Relaxed structures: Ge9Sn

One point defect at a time was put into Ge9Sn: Ge vacancy (site 4 of 9); Ge vacancy (site 5 of 9); Ge vacancy (site 6 of 9). The perfect cell has 30 atoms. Its lattice was held, and the atoms relaxed.

A neutral Ge vacancy (site 4 of 9) in Ge9Sn (R3m), 30-atom cell, relaxed in PBEsol:
29
Lattice="-6.1177 -3.5321 0 0 7.0641 0 2.0392 -1.1774 -16.6682" pbc="T T T"
Sn -4.073 -2.31 -15.688
Sn -2.075 1.15 -15.688
Sn 0.031 4.692 -15.686
Ge -4.079 -2.245 -13.001
Ge -2.134 1.123 -13.001
Ge 0.09 4.657 -12.997
Ge -0.002 0.002 -12.354
Ge -2.042 3.532 -12.354
Ge -4.079 0.001 -11.667
Ge 0.002 0.002 -9.898
Ge -2.04 3.529 -9.898
Ge -2.24 -1.062 -9.365
Ge -4.083 2.121 -9.36
Ge 0.2 2.476 -9.36
Ge -2.066 -1.162 -6.849
Ge -4.08 2.318 -6.845
Ge 0.031 2.375 -6.845
Ge -4.077 -2.36 -5.992
Ge -2.034 1.179 -5.992
Ge -0.005 4.712 -5.976
Ge -4.077 -2.369 -3.489
Ge -2.026 1.183 -3.489
Ge -0.011 4.716 -3.463
Ge -4.068 -0.006 -2.657
Ge 0.001 0.01 -2.624
Ge -2.048 3.527 -2.624
Ge -4.055 -0.014 -0.163
Ge 0 0.024 -0.14
Ge -2.06 3.52 -0.14

A neutral Ge vacancy (site 5 of 9) in Ge9Sn (R3m), 30-atom cell, relaxed in PBEsol:
29
Lattice="-6.1177 -3.5321 0 0 7.0641 0 2.0392 -1.1774 -16.6682" pbc="T T T"
Sn -2.029 1.172 -15.77
Sn -4.08 -2.343 -15.74
Sn -0.011 4.704 -15.74
Ge -4.077 -2.352 -13.057
Ge -2.029 1.172 -13.075
Ge -0.002 4.707 -13.057
Ge -4.073 0.033 -12.209
Ge 0.029 -0.017 -12.199
Ge -2.065 3.511 -12.209
Ge 0.225 -0.13 -9.683
Ge -4.068 0.258 -9.698
Ge -2.258 3.393 -9.698
Ge -2.04 -1.184 -9.174
Ge 0.005 2.358 -9.174
Ge -4.087 2.36 -7.21
Ge -2.043 -1.178 -6.716
Ge -0.002 2.358 -6.716
Ge -4.083 -2.423 -6.018
Ge -2.103 1.214 -6.025
Ge 0.056 4.747 -6.018
Ge -4.083 -2.39 -3.521
Ge -2.069 1.194 -3.525
Ge 0.028 4.731 -3.521
Ge -4.08 -0.015 -2.685
Ge -0.017 0.01 -2.669
Ge -2.027 3.54 -2.685
Ge -4.079 -0.012 -0.209
Ge -0.012 0.007 -0.183
Ge -2.029 3.538 -0.209

A neutral Ge vacancy (site 6 of 9) in Ge9Sn (R3m), 30-atom cell, relaxed in PBEsol:
29
Lattice="-6.1177 -3.5321 0 0 7.0641 0 2.0392 -1.1774 -16.6682" pbc="T T T"
Sn -4.078 -2.344 -15.786
Sn -2.029 1.172 -15.82
Sn -0.009 4.703 -15.786
Ge -4.078 -2.338 -13.106
Ge -2.022 1.167 -13.127
Ge -0.015 4.701 -13.106
Ge -4.074 0.037 -12.279
Ge 0.028 -0.016 -12.277
Ge -2.069 3.51 -12.279
Ge 0.058 -0.033 -9.773
Ge -4.076 0.066 -9.777
Ge -2.095 3.497 -9.777
Ge -2.039 -1.179 -9.08
Ge 0.001 2.356 -9.08
Ge -4.075 2.353 -8.609
Ge -2.042 -1.181 -6.621
Ge 0.002 2.359 -6.621
Ge -4.086 -2.615 -6.092
Ge -2.266 1.308 -6.104
Ge 0.222 4.846 -6.092
Ge -4.082 -2.386 -3.585
Ge -2.063 1.191 -3.594
Ge 0.025 4.728 -3.585
Ge -4.078 0 -2.73
Ge -0.004 0.002 -2.712
Ge -2.039 3.532 -2.73
Ge -4.076 -0.015 -0.251
Ge -2.026 3.538 -0.251
Ge -0.013 0.007 -0.225
